Relaxed structures from a DFT study of interstitial P in AlAs (F-43m)

They can include metastable forms and reference structures, such as a clean host or a free molecule. Learned potentials proposed many of the starting structures, and made any amorphous part.

A periodic cell (Al27As27P, charge +1), relaxed in HSE06:
55
Lattice="-8.5181 0 8.5181 0 8.5181 8.5181 -8.5181 8.5181 0" pbc="T T T"
Al -2.862 2.843 0.034
Al -5.715 5.675 0.042
Al -8.507 8.541 0.101
Al -0.027 2.905 2.929
Al -2.866 5.721 2.856
Al -5.775 8.409 3.063
As -4.286 4.277 4.233
As -9.91 9.869 4.172
As -7.229 6.987 4.331
Al -2.7 2.889 5.479
Al -5.71 5.685 5.649
Al -8.579 8.487 5.712
Al -2.842 8.496 5.774
Al -5.712 11.343 5.768
As -12.543 9.893 6.768
As -7.261 4.359 6.984
As -10.014 7.088 7.119
As -4.316 7.069 7.123
As -7.156 9.907 7.124
As -9.92 12.765 7.066
Al -5.415 3.112 7.733
Al -2.844 5.638 8.441
Al -11.428 8.531 8.537
Al -5.713 8.515 8.538
Al -8.553 11.339 8.533
Al -8.591 5.709 8.563
As -13.735 10.332 9.632
As -7.152 7.114 9.946
As -9.999 9.941 9.939
As -4.288 9.934 9.944
As -7.148 12.766 9.947
As -9.989 15.564 9.927
As -9.967 4.268 9.978
As -12.864 7.129 9.983
As -12.849 12.756 9.955
P -15.843 9.754 10.363
Al -2.89 8.477 11.332
Al -5.708 11.355 11.348
Al -5.778 5.681 11.367
Al -8.581 8.522 11.364
Al -11.451 11.263 11.402
Al -8.604 14.124 11.367
As -9.962 7.115 12.82
As -7.137 9.938 12.755
As -10.038 12.726 12.778
As -12.811 15.568 12.752
As -12.83 9.889 12.912
As -15.617 12.796 12.856
Al -5.702 8.507 14.129
Al -8.504 5.744 14.248
Al -8.596 11.308 14.159
Al -11.408 14.168 14.214
As -9.929 9.934 15.692
As -12.809 12.785 15.668
As -15.591 15.692 15.677

A periodic cell (Al27As27P, charge -1), relaxed in HSE06:
55
Lattice="-8.5181 0 8.5181 0 8.5181 8.5181 -8.5181 8.5181 0" pbc="T T T"
Al -0.163 0.26 0.156
Al -8.499 11.335 2.835
As -4.224 4.229 4.225
As -7.084 7.067 4.215
As -9.923 9.909 4.232
Al -5.536 0.155 5.538
Al -8.499 2.882 5.648
Al -5.632 5.67 5.634
Al -8.498 8.486 5.645
Al -11.331 11.319 5.661
As -9.901 12.701 7.018
As -7.073 4.287 7.074
As -9.928 7.067 7.06
As -4.215 7.068 7.085
As -7.069 9.891 7.07
As -12.742 9.963 7.111
As -7.939 15.249 7.944
Al -5.646 2.881 8.5
Al -8.509 5.673 8.513
Al -11.338 8.486 8.492
Al -5.645 8.486 8.502
Al -8.491 11.32 8.49
Al -2.831 11.337 8.505
Al -11.271 14.153 8.466
As -9.92 4.236 9.925
As -12.779 7.07 9.878
As -7.059 7.067 9.932
As -9.913 9.907 9.916
As -4.229 9.908 9.926
As -7.014 12.695 9.897
As -12.73 12.787 9.919
As -15.554 9.997 9.95
As -9.981 15.598 9.985
Al -11.333 5.671 11.333
Al -14.176 8.48 11.316
Al -8.492 8.486 11.341
Al -11.331 11.331 11.331
Al -5.658 11.318 11.332
Al -8.461 14.15 11.269
Al -14.187 14.145 11.379
Al -11.349 17.009 11.355
As -12.743 9.893 12.743
As -7.11 9.965 12.745
As -9.916 12.786 12.728
As -12.714 15.584 12.717
As -9.88 7.069 12.779
As -15.626 12.699 12.758
Al -11.317 8.48 14.176
Al -14.162 11.312 14.167
Al -11.372 14.144 14.187
Al -16.919 14.22 14.225
P -14.781 15.217 14.781
As -9.956 10.001 15.554
As -12.748 12.695 15.626
Al -14.22 14.217 16.915

A periodic cell (Al27As27P, net moment 1 μB), relaxed in HSE06:
55
Lattice="-8.5181 0 8.5181 0 8.5181 8.5181 -8.5181 8.5181 0" pbc="T T T"
Al -0.187 0.278 0.258
As -4.231 4.245 4.22
As -7.079 7.076 4.221
As -9.926 9.913 4.228
Al -5.505 0.157 5.537
Al -5.641 5.668 5.639
Al -8.499 8.493 5.641
Al -11.338 11.326 5.64
Al -8.479 2.853 5.656
As -9.926 12.71 7.027
As -7.068 4.271 7.071
As -9.918 7.074 7.059
As -4.223 7.074 7.076
As -7.07 9.899 7.061
As -12.724 9.963 7.111
As -7.974 15.255 7.938
Al -5.645 2.869 8.491
Al -8.497 5.671 8.495
Al -11.315 8.494 8.49
Al -5.65 8.491 8.49
Al -8.498 11.322 8.468
Al -11.305 14.164 8.472
As -9.911 4.243 9.91
As -12.755 7.08 9.885
As -7.061 7.072 9.915
As -9.897 9.911 9.915
As -4.249 9.932 9.907
As -12.728 12.767 9.915
As -7.065 12.753 9.882
As -15.532 10 9.975
As -10.029 15.609 10.011
Al -11.318 5.664 11.335
Al -14.161 8.479 11.334
Al -8.479 8.486 11.333
Al -17.027 11.337 11.345
Al -11.322 11.324 11.329
Al -5.657 11.358 11.31
Al -14.175 14.156 11.338
Al -8.493 14.181 11.308
Al -2.872 8.524 11.364
As -12.722 9.887 12.748
As -7.088 9.962 12.727
As -15.591 12.691 12.718
As -9.902 12.758 12.737
As -12.73 15.585 12.719
As -9.864 7.064 12.777
Al -11.307 8.47 14.181
Al -14.16 11.299 14.152
Al -16.942 14.123 14.168
Al -11.332 14.163 14.16
P -14.864 15.238 14.862
As -9.933 9.971 15.568
As -12.712 12.695 15.573
Al -14.123 14.159 16.943
Al -11.334 11.337 17.02

A periodic cell (Al27As27P, charge -3), relaxed in HSE06:
55
Lattice="-8.5181 0 8.5181 0 8.5181 8.5181 -8.5181 8.5181 0" pbc="T T T"
Al -2.881 2.876 0.047
Al -5.717 5.703 0.077
Al -5.702 2.859 2.849
Al -8.466 5.703 2.834
Al -5.707 8.473 2.842
Al -2.851 0.069 2.854
Al -0.049 2.87 2.879
As -4.274 4.296 4.269
As -7.13 7.13 4.283
As -9.946 9.954 4.29
Al -5.691 0.065 5.693
Al -8.502 2.881 5.662
Al -2.852 2.862 5.7
Al -5.707 5.707 5.708
Al -0.069 5.693 5.709
Al -8.549 8.515 5.737
Al -2.857 8.484 5.692
As -7.132 4.282 7.132
As -10.006 7.047 7.058
As -4.279 7.129 7.133
As -12.777 9.948 7.122
As -7.093 9.952 7.1
As -9.937 12.779 7.129
Al -8.543 0.057 8.526
Al -5.67 2.868 8.495
Al -2.838 5.693 8.48
Al -8.525 5.751 8.544
Al -11.326 8.512 8.519
Al -8.532 11.322 8.535
Al -5.738 8.507 8.56
As -12.743 12.795 9.768
As -9.936 4.28 9.937
As -12.787 7.132 9.932
As -4.286 9.952 9.944
As -7.129 12.779 9.934
As -9.949 15.649 9.947
As -7.032 7.029 10.034
As -15.621 9.982 9.961
As -9.965 9.951 9.977
Al -8.507 8.503 11.329
Al -11.358 5.713 11.356
Al -11.439 11.405 11.443
Al -14.063 14.075 11.516
As -9.76 12.822 12.733
As -9.935 7.129 12.789
As -12.808 9.707 12.78
As -7.124 9.948 12.782
P -12.762 12.676 12.824
As -15.811 12.798 12.842
As -12.781 15.827 12.797
Al -11.485 14.104 14.102
Al -14.14 11.407 14.151
As -9.974 9.991 15.605
As -15.641 15.654 15.635
As -12.847 12.819 15.831

A periodic cell (Al27As27P, charge -2, net moment 1 μB), relaxed in HSE06:
55
Lattice="-8.5181 0 8.5181 0 8.5181 8.5181 -8.5181 8.5181 0" pbc="T T T"
Al -0.024 0.033 0.009
Al -2.853 2.866 0.078
Al -5.737 5.697 0.111
Al -5.727 8.442 2.846
Al -2.831 0.107 2.858
Al -5.705 2.852 2.86
As -4.276 4.284 4.273
As -7.165 7.087 4.273
As -9.904 9.979 4.287
Al -5.72 0.108 5.698
Al -2.848 2.852 5.689
Al -5.719 5.689 5.695
Al -8.536 8.518 5.73
Al -2.836 8.451 5.69
Al -8.497 14.191 5.701
As -7.169 4.273 7.094
As -9.99 7.076 7.084
As -4.287 7.11 7.114
As -12.777 9.955 7.123
As -7.09 9.955 7.106
As -9.913 12.775 7.088
Al -2.821 5.685 8.446
Al -5.706 2.858 8.465
Al -8.523 5.737 8.546
Al -11.345 8.518 8.529
Al -5.72 8.51 8.546
Al -8.53 11.332 8.533
As -12.754 12.783 9.728
As -4.29 9.955 9.946
As -9.982 15.655 9.938
As -9.903 4.272 9.971
As -12.777 7.112 9.952
As -7.043 7.058 10.01
As -9.96 9.949 9.963
As -15.611 9.957 9.952
As -7.155 12.778 9.978
Al -8.518 8.505 11.338
Al -11.35 5.69 11.372
Al -11.508 11.346 11.377
Al -17.003 11.389 11.407
Al -13.998 14.169 11.431
Al -8.562 14.206 11.355
As -9.903 7.085 12.797
As -12.804 9.703 12.779
As -7.165 9.976 12.783
As -15.634 12.798 12.826
P -12.739 12.767 12.814
As -9.932 12.82 12.752
As -12.789 15.896 12.802
Al -14.059 11.355 14.205
Al -8.586 11.392 14.175
Al -11.551 14.207 14.193
As -9.989 9.964 15.623
As -15.615 15.653 15.642
As -12.838 12.81 15.863

A periodic cell (Al27As27P, charge +3), relaxed in DD-RSH-CAM:
55
Lattice="-8.5181 0 8.5181 0 8.5181 8.5181 -8.5181 8.5181 0" pbc="T T T"
Al -0.165 2.786 2.791
Al -2.895 5.628 2.823
Al -5.762 8.353 2.767
As -4.301 4.224 4.225
As -7.157 7.063 4.255
As -9.991 9.889 4.251
Al -2.887 2.823 5.631
Al -5.702 5.632 5.627
Al -8.567 8.485 5.66
Al -0.131 5.762 5.775
Al -2.748 8.389 5.766
Al -5.726 11.333 5.804
As -12.787 9.895 7.048
As -7.154 4.261 7.056
As -9.981 7.075 7.066
As -4.33 7.077 7.067
As -7.155 9.881 7.093
As -9.96 12.71 7.079
Al -5.747 2.774 8.353
Al -2.731 5.775 8.383
Al -8.568 5.662 8.478
Al -11.391 8.483 8.478
Al -5.702 8.513 8.515
Al -0.041 8.456 8.47
Al -8.523 11.327 8.517
Al -2.893 11.329 8.515
Al -5.712 14.145 8.518
As -12.766 12.765 9.848
As -9.987 4.257 9.888
As -12.79 7.06 9.892
As -7.157 7.091 9.877
P -15.652 9.911 9.922
As -9.95 9.881 9.881
As -4.293 9.917 9.92
As -7.121 12.74 9.922
As -9.933 15.615 9.957
Al -5.714 5.796 11.327
Al -8.524 8.511 11.33
Al -2.888 8.505 11.329
As -14.204 11.34 11.326
Al -11.229 11.331 11.318
Al -5.709 11.323 11.331
Al -8.523 14.145 11.329
As -9.968 7.075 12.706
As -7.122 9.916 12.744
As -12.794 9.858 12.765
As -15.7 12.768 12.787
As -9.95 12.777 12.773
As -12.787 15.61 12.773
Al -8.524 11.326 14.147
Al -5.712 8.508 14.152
Al -11.388 14.174 14.175
As -9.943 9.961 15.615
As -12.79 12.775 15.609
As -15.599 15.605 15.615

A periodic cell (Al27As27P, charge +2, net moment 1 μB), relaxed in DD-RSH-CAM:
55
Lattice="-8.5181 0 8.5181 0 8.5181 8.5181 -8.5181 8.5181 0" pbc="T T T"
Al -8.506 8.513 0.049
Al -2.857 5.69 2.859
Al -8.544 11.391 2.904
Al -5.778 8.362 3.055
As -4.31 4.275 4.241
As -9.95 9.893 4.203
As -7.273 7.009 4.336
Al -2.757 2.9 5.539
Al -5.722 5.704 5.641
Al -8.6 8.519 5.729
Al -2.836 8.479 5.747
Al -5.716 11.344 5.747
As -12.65 9.896 6.897
As -7.288 4.363 6.983
As -10.013 7.077 7.107
As -4.318 7.074 7.116
As -7.149 9.918 7.119
As -9.921 12.756 7.077
Al -5.389 3.279 7.833
Al -2.801 5.683 8.432
Al -5.716 8.52 8.532
Al -8.546 11.334 8.535
Al -2.869 11.352 8.545
Al -5.721 14.179 8.542
Al -8.597 5.717 8.574
Al -11.388 8.487 8.551
As -13.581 10.266 9.7
As -7.145 7.116 9.94
As -9.991 9.933 9.941
As -4.299 9.937 9.935
As -7.142 12.762 9.942
As -9.98 15.599 9.945
As -9.964 4.248 9.963
As -12.86 7.105 9.976
As -12.816 12.787 9.963
P -15.771 9.758 10.258
Al -2.904 8.503 11.335
Al -5.713 11.349 11.344
Al -8.598 14.128 11.342
Al -5.792 5.692 11.381
Al -8.574 8.507 11.364
Al -11.378 11.281 11.429
As -7.14 9.936 12.748
As -9.964 7.099 12.804
As -15.628 12.77 12.832
As -10.018 12.768 12.796
As -12.812 15.587 12.755
As -12.831 9.892 12.868
Al -5.74 8.496 14.133
Al -8.52 5.711 14.221
Al -8.598 11.292 14.15
Al -11.434 14.174 14.219
As -15.608 15.649 15.65
As -9.94 9.931 15.676
As -12.815 12.769 15.66

A periodic cell (Al27As27P, charge +1), relaxed in DD-RSH-CAM:
55
Lattice="-8.5181 0 8.5181 0 8.5181 8.5181 -8.5181 8.5181 0" pbc="T T T"
Al -2.862 2.843 0.034
Al -5.715 5.674 0.042
Al -8.504 8.544 0.102
Al -0.024 2.906 2.927
Al -2.867 5.72 2.856
Al -5.776 8.409 3.062
As -4.287 4.276 4.234
As -9.908 9.869 4.169
As -7.23 6.986 4.331
Al -2.698 2.888 5.477
Al -5.711 5.684 5.65
Al -8.579 8.487 5.712
Al -2.842 8.495 5.775
Al -5.712 11.343 5.768
As -12.541 9.892 6.769
As -7.264 4.361 6.984
As -10.015 7.089 7.12
As -4.316 7.068 7.123
As -7.156 9.907 7.124
As -9.92 12.765 7.066
Al -5.416 3.113 7.731
Al -2.845 5.637 8.442
Al -11.429 8.531 8.538
Al -5.713 8.515 8.538
Al -8.553 11.339 8.533
Al -8.591 5.709 8.564
As -13.734 10.33 9.631
As -7.152 7.115 9.946
As -9.999 9.941 9.939
As -4.288 9.934 9.944
As -7.148 12.766 9.947
As -9.987 15.565 9.925
As -9.967 4.268 9.978
As -12.865 7.129 9.983
As -12.851 12.755 9.954
P -15.841 9.755 10.364
Al -2.89 8.477 11.331
Al -5.708 11.355 11.348
Al -5.777 5.68 11.366
Al -8.581 8.522 11.364
Al -11.453 11.262 11.401
Al -8.605 14.123 11.366
As -9.962 7.115 12.82
As -7.136 9.939 12.756
As -10.039 12.726 12.777
As -12.812 15.568 12.752
As -12.831 9.889 12.911
As -15.616 12.797 12.857
Al -5.702 8.507 14.13
Al -8.503 5.745 14.249
Al -8.597 11.308 14.159
Al -11.408 14.168 14.214
As -9.928 9.935 15.693
As -12.809 12.785 15.668
As -15.591 15.693 15.678

A periodic cell (Al27As27P, charge -1), relaxed in DD-RSH-CAM:
55
Lattice="-8.5181 0 8.5181 0 8.5181 8.5181 -8.5181 8.5181 0" pbc="T T T"
Al -0.162 0.263 0.155
Al -8.499 11.335 2.836
As -4.224 4.228 4.225
As -7.084 7.067 4.215
As -9.923 9.909 4.231
Al -5.54 0.155 5.541
Al -8.499 2.883 5.647
Al -5.632 5.67 5.634
Al -8.498 8.486 5.645
Al -11.331 11.319 5.661
As -9.899 12.702 7.017
As -7.073 4.288 7.074
As -9.928 7.067 7.06
As -4.216 7.068 7.086
As -7.069 9.891 7.07
As -12.742 9.963 7.112
As -7.939 15.249 7.944
Al -5.646 2.883 8.5
Al -8.509 5.673 8.513
Al -11.337 8.486 8.493
Al -5.645 8.486 8.502
Al -8.49 11.321 8.49
Al -2.832 11.337 8.505
Al -11.271 14.153 8.465
As -9.92 4.236 9.925
As -12.779 7.07 9.878
As -7.059 7.068 9.932
As -9.913 9.908 9.915
As -4.229 9.907 9.927
As -7.013 12.696 9.896
As -12.73 12.789 9.919
As -15.553 9.998 9.951
As -9.978 15.597 9.982
Al -11.333 5.67 11.333
Al -14.176 8.48 11.317
Al -8.492 8.486 11.341
Al -11.331 11.331 11.331
Al -5.658 11.318 11.332
Al -8.459 14.15 11.268
Al -14.187 14.145 11.379
Al -11.35 17.005 11.355
As -12.743 9.893 12.744
As -7.111 9.964 12.745
As -9.917 12.787 12.727
As -12.718 15.583 12.721
As -9.88 7.069 12.778
As -15.625 12.7 12.76
Al -11.318 8.48 14.176
Al -14.162 11.311 14.167
Al -11.372 14.144 14.188
Al -16.919 14.22 14.224
P -14.779 15.213 14.78
As -9.957 10.002 15.552
As -12.75 12.696 15.626
Al -14.218 14.217 16.915

A periodic cell (Al27As27P, net moment 1 μB), relaxed in DD-RSH-CAM:
55
Lattice="-8.5181 0 8.5181 0 8.5181 8.5181 -8.5181 8.5181 0" pbc="T T T"
Al -0.186 0.279 0.257
Al -8.508 11.337 2.827
As -4.231 4.244 4.22
As -7.079 7.076 4.222
As -9.927 9.912 4.227
Al -5.508 0.157 5.54
Al -5.641 5.668 5.639
Al -8.499 8.493 5.641
Al -11.338 11.325 5.641
Al -8.478 2.853 5.655
As -9.925 12.711 7.026
As -7.068 4.271 7.071
As -9.918 7.074 7.059
As -4.224 7.074 7.076
As -7.07 9.9 7.061
As -12.724 9.963 7.112
As -7.972 15.254 7.938
Al -5.645 2.87 8.491
Al -8.497 5.671 8.495
Al -11.315 8.494 8.49
Al -5.65 8.491 8.49
Al -8.497 11.322 8.468
Al -11.304 14.164 8.471
As -9.911 4.243 9.91
As -12.755 7.08 9.886
As -7.061 7.073 9.915
As -9.897 9.912 9.914
As -4.248 9.931 9.907
As -12.727 12.768 9.915
As -7.065 12.754 9.88
As -15.53 10.001 9.976
As -10.027 15.608 10.008
Al -11.318 5.664 11.335
Al -14.161 8.478 11.335
Al -8.479 8.485 11.333
Al -11.322 11.324 11.329
Al -5.658 11.358 11.31
Al -14.176 14.156 11.338
Al -8.492 14.181 11.308
Al -2.872 8.521 11.364
As -12.722 9.888 12.749
As -7.089 9.962 12.727
As -15.591 12.692 12.719
As -9.902 12.759 12.737
As -12.734 15.584 12.722
As -9.864 7.064 12.777
Al -11.308 8.469 14.181
Al -14.161 11.299 14.152
Al -16.942 14.124 14.169
Al -11.332 14.163 14.161
P -14.862 15.234 14.86
As -9.933 9.971 15.566
As -12.713 12.696 15.573
Al -14.123 14.16 16.943
Al -11.334 11.337 17.02

A periodic cell (Al27As27P, charge -3), relaxed in DD-RSH-CAM:
55
Lattice="-8.5181 0 8.5181 0 8.5181 8.5181 -8.5181 8.5181 0" pbc="T T T"
Al -2.881 2.876 0.045
Al -5.717 5.703 0.076
Al -5.702 2.86 2.849
Al -8.467 5.703 2.833
Al -5.708 8.474 2.842
Al -2.85 0.07 2.854
Al -0.048 2.869 2.879
As -4.274 4.297 4.269
As -7.131 7.131 4.283
As -9.946 9.955 4.29
Al -5.692 0.065 5.694
Al -8.503 2.881 5.661
Al -2.852 2.863 5.699
Al -5.707 5.707 5.709
Al -0.068 5.693 5.71
Al -8.549 8.514 5.737
Al -2.857 8.485 5.693
As -7.133 4.281 7.132
As -10.006 7.047 7.057
As -4.279 7.129 7.134
As -12.777 9.948 7.123
As -7.094 9.951 7.101
As -9.937 12.78 7.13
Al -8.543 0.057 8.526
Al -5.67 2.868 8.496
Al -2.838 5.693 8.481
Al -8.525 5.752 8.544
Al -11.327 8.512 8.519
Al -8.532 11.323 8.535
Al -5.738 8.506 8.56
As -12.743 12.795 9.773
As -9.936 4.28 9.937
As -12.788 7.132 9.932
As -4.286 9.953 9.944
As -7.13 12.78 9.934
As -9.949 15.649 9.947
As -7.031 7.028 10.035
As -15.621 9.982 9.961
As -9.964 9.95 9.976
Al -8.507 8.502 11.329
Al -11.358 5.712 11.356
Al -11.437 11.401 11.441
Al -14.063 14.076 11.516
As -9.766 12.822 12.732
As -9.934 7.13 12.79
As -12.809 9.711 12.779
As -7.124 9.949 12.782
P -12.762 12.674 12.824
As -15.806 12.798 12.843
As -12.781 15.826 12.797
Al -11.485 14.106 14.103
Al -14.142 11.403 14.154
As -9.974 9.992 15.604
As -15.641 15.654 15.635
As -12.847 12.819 15.825

A periodic cell (Al27As27P, charge -2, net moment 1 μB), relaxed in DD-RSH-CAM:
55
Lattice="-8.5181 0 8.5181 0 8.5181 8.5181 -8.5181 8.5181 0" pbc="T T T"
Al -0.024 0.033 0.009
Al -2.853 2.866 0.077
Al -5.737 5.697 0.11
Al -5.728 8.441 2.846
Al -2.83 0.108 2.857
Al -5.705 2.852 2.86
As -4.276 4.284 4.273
As -7.166 7.087 4.273
As -9.903 9.98 4.287
Al -5.721 0.109 5.699
Al -2.848 2.852 5.689
Al -5.719 5.689 5.695
Al -8.536 8.518 5.73
Al -2.835 8.451 5.69
Al -8.496 14.19 5.701
As -7.17 4.272 7.094
As -9.99 7.075 7.084
As -4.287 7.11 7.114
As -12.777 9.955 7.123
As -7.091 9.954 7.107
As -9.913 12.775 7.088
Al -2.82 5.685 8.446
Al -5.707 2.858 8.466
Al -8.523 5.737 8.546
Al -11.345 8.518 8.529
Al -5.72 8.51 8.546
Al -8.53 11.333 8.533
As -12.753 12.783 9.732
As -4.29 9.955 9.946
As -9.982 15.655 9.938
As -9.902 4.271 9.971
As -12.777 7.112 9.951
As -7.043 7.057 10.011
As -9.959 9.949 9.963
As -15.611 9.957 9.952
As -7.156 12.778 9.979
Al -8.517 8.504 11.338
Al -11.349 5.69 11.372
Al -11.507 11.343 11.375
Al -17.001 11.389 11.407
Al -13.997 14.171 11.43
Al -8.564 14.205 11.356
As -9.903 7.085 12.797
As -12.804 9.704 12.779
As -7.166 9.977 12.783
As -15.627 12.798 12.827
P -12.739 12.766 12.815
As -9.938 12.821 12.751
As -12.789 15.896 12.802
Al -14.06 11.351 14.207
Al -8.589 11.393 14.174
Al -11.55 14.209 14.193
As -9.99 9.965 15.623
As -15.615 15.653 15.642
As -12.838 12.81 15.859

A periodic cell (Al27As27P, net moment 1 μB), relaxed in HSE06:
55
Lattice="-8.5181 0 8.5181 0 8.5181 8.5181 -8.5181 8.5181 0" pbc="T T T"
P -7.84 9.235 1.864
Al -2.861 5.642 2.843
Al -5.752 8.437 2.886
Al -8.575 11.267 2.936
As -4.29 4.246 4.27
As -7.153 7.034 4.337
As -10.025 9.909 4.344
Al -2.869 2.83 5.695
Al -5.703 5.65 5.692
Al -8.579 8.48 5.73
Al -2.872 8.494 5.68
Al -5.732 11.333 5.718
Al -8.551 14.183 5.722
As -12.742 9.859 7.029
As -7.142 4.25 7.076
As -9.972 7.04 7.15
As -4.29 7.09 7.091
As -7.14 9.901 7.133
As -9.96 12.759 7.12
Al -5.411 3.012 8.243
Al -0.126 8.364 8.423
Al -2.823 5.705 8.485
Al -11.386 8.486 8.55
Al -5.703 8.484 8.539
Al -8.552 11.329 8.542
Al -5.709 14.158 8.54
Al -8.534 5.631 8.563
Al -2.869 11.321 8.551
As -12.689 12.883 9.92
As -9.94 4.191 9.971
As -12.83 7.081 9.953
As -7.123 7.07 9.962
As -9.979 9.918 9.96
As -4.289 9.904 9.965
As -7.141 12.763 9.96
As -10.011 15.557 9.951
As -14.751 10.82 10.318
Al -8.56 8.479 11.367
Al -11.406 11.344 11.356
Al -5.703 11.341 11.363
Al -14.25 14.12 11.365
Al -8.567 14.17 11.379
Al -11.389 16.997 11.386
As -9.976 7.071 12.796
As -12.824 9.918 12.804
As -7.131 9.916 12.762
As -9.985 12.749 12.796
As -15.694 12.753 12.844
As -12.826 15.558 12.775
Al -5.713 8.486 14.161
Al -8.543 11.324 14.182
Al -11.398 14.167 14.222
As -9.97 9.932 15.613
As -12.803 12.742 15.646
As -15.61 15.593 15.617

A periodic cell (Al27As27P, net moment 1 μB), relaxed in DD-RSH-CAM:
55
Lattice="-8.5181 0 8.5181 0 8.5181 8.5181 -8.5181 8.5181 0" pbc="T T T"
P -7.847 9.556 2.14
Al -2.872 5.672 2.866
Al -5.757 8.465 2.909
Al -0.13 2.992 2.995
As -4.28 4.253 4.276
As -7.146 7.016 4.316
As -9.991 9.91 4.295
Al -2.819 2.841 5.654
Al -5.697 5.657 5.696
Al -8.557 8.488 5.699
Al -2.864 8.502 5.716
Al -5.712 11.332 5.717
Al -8.549 14.161 5.704
As -12.709 9.939 7.008
As -7.158 4.29 7.095
As -9.987 7.085 7.122
As -4.291 7.08 7.12
As -7.141 9.914 7.117
As -9.963 12.752 7.116
Al -5.435 3.13 8.345
Al -8.549 5.698 8.546
Al -11.41 8.506 8.541
Al -5.702 8.51 8.536
Al -8.552 11.333 8.543
Al -11.377 14.173 8.527
Al -5.727 14.161 8.544
Al -2.873 11.326 8.552
Al -8.572 16.942 8.61
As -14.743 9.571 9.062
As -9.985 4.279 9.939
As -12.816 7.062 9.976
As -7.133 7.113 9.96
As -9.977 9.916 9.958
As -4.286 9.913 9.974
As -7.135 12.742 9.974
As -12.743 12.851 10.022
As -10.014 15.527 9.963
Al -5.711 5.716 11.389
Al -8.559 8.507 11.395
Al -11.394 11.316 11.384
Al -5.701 11.335 11.392
Al -8.575 14.137 11.391
Al -11.383 16.997 11.382
As -9.972 7.081 12.81
As -12.833 9.916 12.799
As -7.122 9.916 12.809
As -9.981 12.725 12.828
As -15.605 12.801 12.823
As -12.814 15.618 12.829
Al -8.545 11.308 14.237
Al -11.396 14.169 14.224
Al -14.25 17.012 14.261
As -12.805 12.753 15.65
As -15.692 15.552 15.639
As -9.943 9.902 15.69
